Computed properties of Cs2BrClF4 (P2/m)

Cs2BrClF4 was modelled from CsClF2 (P21/c) by replacing 50% of the Cl by Br in an ordered pattern.

Method
The geometry is from r2SCAN (our DFT code, 500 eV cutoff) under symmetry constraints. Single-point runs followed with the hybrid HSE06 (our DFT code). Values from PBEsol (our DFT code) follow a separate relaxation.

Computing times, on virtual CPUs of a shared AMD EPYC server
Method | k-points | One run
r2SCAN (our DFT code) | 7×3×7 | 56 s on 1 CPU
PBEsol (our DFT code) | 7×3×7 | 36 s on 1 CPU
mTASK (VASP) | 7×3×7 | not given
r2SCAN+D3(BJ)-ATM (our DFT code) | 7×3×7 | 24 s on 1 CPU
DSH (VASP) | 4×2×4 | not given
HSE06 (our DFT code) | 4×2×4 | 56 s on 1 CPU
One run is the wall time to compute the 8-atom cell from scratch, at fixed geometry with those k-points, plus any analysis of its bands, orbitals and charges, which differs between methods. One run of DSH (VASP) leaves out the run for its permittivity.

The formation energy's elemental references include the Br2 molecule.

Structure
The crystal is monoclinic (P2/m). Its primitive cell in fractional coordinates:
a, b, c = 4.952, 7.661, 7.567 Å; α, β, γ = 89.69°, 130.87°, 90°
F 0.271 0.1573 0.771
F 0.729 0.8427 0.229
F 0.7418 0.6515 0.7418
F 0.2582 0.3485 0.2582
Br 0 0 0.5
Cl 0 0.5 0
Cs 0 0 0
Cs 0 0.5 0.5

Stability
At 0 K, r2SCAN finds a vibration that is very soft or unstable, though PBEsol finds no imaginary vibration at the zone centre.

Properties
Property | Method and value
Band gap (eV) | r2SCAN gives 4.06, HSE06 gives 5.34, PBEsol gives 3.54
Formation energy (eV/atom) | r2SCAN gives −1.890, PBEsol gives −1.810
Volume per atom (Å³) | r2SCAN gives 27.13, PBEsol gives 26.78
Mean static permittivity | PBEsol gives 6.4
Bulk modulus (GPa) | PBEsol gives 12
Harmonic-mean electron mass (m_e) | r2SCAN gives 3.174

In r2SCAN the gap is indirect; the valence edge is mainly Br p and F p; the conduction edge is mainly Br p and F p. The hybrid DSH in the program VASP disagrees on the band gap, giving 8.56 eV. LDA in the program Quantum ESPRESSO disagrees on the volume per atom, giving 23.56 Å³.